Computed properties of Ti6Ga2BC (Fm-3m)

Ti6Ga2BC was modelled from Ti3GaC (Pm-3m) by replacing 50% of the C by B in an ordered pattern.

Method
We optimised the atoms and lattice with plane-wave r2SCAN in our DFT code, keeping the symmetry. For comparison we relaxed it with the hybrid HSE06 (our DFT code) and PBEsol (our DFT code).

Computing times, on virtual CPUs of a shared AMD EPYC server
Method | k-points | One run
r2SCAN (our DFT code) | 7×7×7 | 26 s on 1 CPU
r2SCAN (VASP) | 7×7×7 | not given
PBEsol (our DFT code) | 7×7×7 | 15 s on 1 CPU
SCAN+rVV10 (VASP) | 7×7×7 | not given
MS2 (GPAW) | 7×7×7 | not given
HSE06 (our DFT code) | 7×7×7 | 48 s on 8 CPUs
One run is the wall time to compute the 10-atom cell from scratch, at fixed geometry with those k-points, plus any analysis of its bands, orbitals and charges, which differs between methods.

The formation energy's elemental references include diamond-cubic C. HSE06 tends to make a metal's bands too wide and its moments too large, so a GGA is often nearer to measurement. The density of states is a broadened average over interpolated bands, and can be 20% or more from the value at the Fermi level itself.

Properties
Property | r2SCAN | HSE06 | PBEsol
Formation energy (eV/atom) | −0.613 | −0.623 | −0.573
Volume per atom (Å³) | 14.70 | 14.52 | 14.41
Bulk modulus (GPa) | n/a | 159 | 152
Density of states within 0.4 eV of E_F (states/eV per atom) | 0.59 | 0.44 | 0.62
Shear modulus (GPa) | n/a | 115 | 105

It has no band gap in r2SCAN, and the states at the Fermi level are mainly Ti d. It has none in HSE06 either. The machine-learned potential PET-MAD-S 1.6 disagrees on the shear modulus, giving 73 GPa.

Stability
At 0 K, r2SCAN finds no imaginary vibration at the zone centre, though the machine-learned potential PET-MAD-S 1.6 finds it unstable, with imaginary vibration in a supercell of 80 atoms (down to 50i cm⁻¹). Its r2SCAN energy of mixing from Ti3GaC and Ti3GaB in the Pm-3m structure is −3 meV/atom.

Structure
{"space_group": "Fm-3m (No. 225)", "abc_angstrom": [8.377, 8.377, 8.377], "angles": [90, 90, 90], "sites": [["B", "4a", 0, 0, 0], ["C", "4b", 0, 0, 0.5], ["Ti", "24e", 0, 0, 0.2524], ["Ga", "8c", 0.25, 0.25, 0.25]]}